Relaxed structures: Ca2Pt2GaSn3

One point defect at a time was put into Ca2Pt2GaSn3: Ga vacancy; Ca-on-Pt antisite (next to 3 Ca, 2 Ga and 4 Sn); Ga-on-Pt antisite (next to 3 Ca, 2 Ga and 4 Sn). The perfect cell has 32 atoms. Its lattice was held, and the atoms relaxed.

A neutral Ga vacancy in Ca2Pt2GaSn3 (Cm), 32-atom cell, relaxed in r2SCAN:
31
Lattice="-0.0307 4.3842 7.3791 -0.0307 -4.3842 7.3791 10.8226 0 0.014" pbc="T T T"
Ca 0.082 0 0.071
Pt 7.903 0 0.088
Sn 6.14 0 2.156
Ca 9.234 0 3.52
Pt 1.373 0 3.77
Sn 0.755 -2.251 5.183
Sn 6.212 0 5.17
Sn 0.755 2.251 5.183
Sn 3.187 0 5.809
Sn 8.569 -2.219 5.915
Sn 8.569 2.219 5.915
Ca 5.376 -2.207 7.361
Pt 2.37 -2.036 7.379
Ca -0.016 0 7.383
Pt 7.842 0 7.426
Pt 2.37 2.036 7.379
Ca 5.376 2.207 7.361
Ga 8.405 -2.182 8.839
Ga 3.014 0 8.841
Ga 8.405 2.182 8.839
Sn 6.104 0 9.526
Sn 0.755 -2.228 9.559
Sn 0.755 2.228 9.559
Ca 3.803 -2.264 10.81
Ca 3.803 2.264 10.81
Ca 9.273 0 10.894
Pt 6.935 -2.172 11.029
Pt 1.573 0 11.042
Pt 6.935 2.172 11.029
Sn 6.144 0 12.566
Sn 3.08 0 13.427

A neutral Ga vacancy in Ca2Pt2GaSn3 (Cm), 32-atom cell, relaxed in PBEsol:
31
Lattice="-0.044 4.3693 7.3248 -0.044 -4.3693 7.3248 10.6998 0 -0.0061" pbc="T T T"
Ca 0.098 0 0.064
Pt 7.818 0 0.07
Sn 6.043 0 2.113
Ca 9.112 0 3.481
Pt 1.349 0 3.733
Sn 0.737 -2.245 5.147
Sn 6.126 0 5.119
Sn 0.737 2.245 5.147
Sn 3.148 0 5.772
Sn 8.471 -2.209 5.851
Sn 8.471 2.209 5.851
Ca 5.324 -2.191 7.294
Pt 2.34 -2.041 7.334
Ca -0.013 0 7.323
Pt 2.34 2.041 7.334
Ca 5.324 2.191 7.294
Pt 7.745 0 7.362
Ga 8.314 -2.174 8.767
Ga 2.984 0 8.782
Ga 8.314 2.174 8.767
Sn 5.99 0 9.439
Sn 0.696 -2.218 9.479
Sn 0.696 2.218 9.479
Ca 3.722 -2.27 10.716
Ca 3.722 2.27 10.716
Ca 9.135 0 10.801
Pt 6.823 -2.167 10.927
Pt 6.823 2.167 10.927
Pt 1.532 0 10.956
Sn 6.038 0 12.465
Sn 3.041 0 13.336

A neutral Ca-on-Pt antisite (next to 3 Ca, 2 Ga and 4 Sn) in Ca2Pt2GaSn3 (Cm), 32-atom cell, relaxed in r2SCAN:
32
Lattice="-0.0307 4.3842 7.3791 -0.0307 -4.3842 7.3791 10.8226 0 0.014" pbc="T T T"
Ca 7.868 0 0.328
Ga 2.971 0 1.483
Sn 5.663 0 2.23
Ca 9.278 0 3.521
Pt 1.483 0 3.602
Sn 6.198 0 5.109
Sn 0.782 -2.141 5.16
Sn 0.782 2.141 5.16
Sn 8.619 -2.136 5.839
Sn 8.619 2.136 5.839
Sn 3.139 0 5.864
Ca 5.346 -2.127 7.349
Ca 5.346 2.127 7.349
Pt 2.416 -2.187 7.43
Ca 0.01 0 7.372
Pt 7.84 0 7.397
Pt 2.416 2.187 7.43
Ga 2.981 0 8.83
Ga 8.6 -1.882 8.96
Ga 8.6 1.882 8.96
Sn 0.673 -2.162 9.521
Sn 6.078 0 9.528
Sn 0.673 2.162 9.521
Pt 6.929 -2.233 10.893
Ca 3.778 -2.146 10.922
Ca 3.778 2.146 10.922
Pt 6.929 2.233 10.893
Pt 1.515 0 11.058
Ca 9.301 0 11.178
Sn 6.128 0 12.47
Sn 3.161 0 13.282
Ca 0.143 0 14.655

A neutral Ca-on-Pt antisite (next to 3 Ca, 2 Ga and 4 Sn) in Ca2Pt2GaSn3 (Cm), 32-atom cell, relaxed in PBEsol:
32
Lattice="-0.044 4.3693 7.3248 -0.044 -4.3693 7.3248 10.6998 0 -0.0061" pbc="T T T"
Ca 7.82 0 0.344
Ga 2.935 0 1.464
Sn 5.598 0 2.191
Ca 9.155 0 3.498
Pt 1.457 0 3.574
Sn 0.759 -2.135 5.122
Sn 6.1 0 5.064
Sn 0.759 2.135 5.122
Sn 8.506 -2.14 5.786
Sn 3.109 0 5.815
Sn 8.506 2.14 5.786
Ca 5.297 -2.136 7.282
Ca 0.004 0 7.317
Pt 7.72 0 7.315
Ca 5.297 2.136 7.282
Pt 2.386 -2.178 7.372
Pt 2.386 2.178 7.372
Ga 2.948 0 8.765
Ga 8.475 -1.857 8.887
Ga 8.475 1.857 8.887
Sn 0.623 -2.164 9.436
Sn 5.951 0 9.437
Sn 0.623 2.164 9.436
Pt 6.816 -2.226 10.803
Ca 3.705 -2.146 10.83
Ca 3.705 2.146 10.83
Pt 6.816 2.226 10.803
Pt 1.472 0 10.962
Ca 9.174 0 11.081
Sn 6.062 0 12.38
Sn 3.122 0 13.171
Ca 0.139 0 14.529

A neutral Ga-on-Pt antisite (next to 3 Ca, 2 Ga and 4 Sn) in Ca2Pt2GaSn3 (Cm), 32-atom cell, relaxed in r2SCAN:
32
Lattice="-0.0307 4.3842 7.3791 -0.0307 -4.3842 7.3791 10.8226 0 0.014" pbc="T T T"
Ga 7.926 0 0.196
Ga 3.003 0 1.464
Sn 5.976 0 2.225
Ca 9.247 0 3.44
Pt 1.504 0 3.633
Sn 0.798 -2.18 5.177
Sn 6.162 0 5.189
Sn 0.798 2.18 5.177
Sn 8.589 -2.153 5.874
Sn 3.162 0 5.893
Sn 8.589 2.153 5.874
Pt 2.451 -2.198 7.435
Ca 5.408 -2.218 7.373
Ca 0.007 0 7.367
Pt 7.846 0 7.433
Pt 2.451 2.198 7.435
Ca 5.408 2.218 7.373
Ga 2.998 0 8.824
Ga 8.456 -2.067 8.902
Ga 8.456 2.067 8.902
Sn 0.688 -2.189 9.514
Sn 6.043 0 9.519
Sn 0.688 2.189 9.514
Ca 3.794 -2.178 10.896
Ca 3.794 2.178 10.896
Pt 6.896 -2.199 11.013
Pt 1.482 0 11.014
Ca 9.256 0 11.003
Pt 6.896 2.199 11.013
Sn 6.127 0 12.512
Sn 3.127 0 13.264
Ca 0.016 0 14.715

A neutral Ga-on-Pt antisite (next to 3 Ca, 2 Ga and 4 Sn) in Ca2Pt2GaSn3 (Cm), 32-atom cell, relaxed in PBEsol:
32
Lattice="-0.044 4.3693 7.3248 -0.044 -4.3693 7.3248 10.6998 0 -0.0061" pbc="T T T"
Ga 7.841 0 0.192
Ga 2.975 0 1.454
Sn 5.879 0 2.189
Ca 9.124 0 3.401
Pt 1.474 0 3.6
Sn 0.773 -2.174 5.139
Sn 6.08 0 5.142
Sn 0.773 2.174 5.139
Sn 8.494 -2.147 5.812
Sn 3.126 0 5.842
Sn 8.494 2.147 5.812
Ca 5.352 -2.212 7.308
Ca 0.009 0 7.309
Ca 5.352 2.212 7.308
Pt 2.415 -2.19 7.38
Pt 7.746 0 7.366
Pt 2.415 2.19 7.38
Ga 8.356 -2.059 8.825
Ga 2.963 0 8.761
Ga 8.356 2.059 8.825
Sn 0.636 -2.183 9.434
Sn 5.934 0 9.43
Sn 0.636 2.183 9.434
Ca 3.719 -2.171 10.811
Ca 3.719 2.171 10.811
Pt 6.79 -2.191 10.913
Pt 1.441 0 10.924
Ca 9.12 0 10.905
Pt 6.79 2.191 10.913
Sn 6.041 0 12.418
Sn 3.082 0 13.161
Ca 0 0 14.602
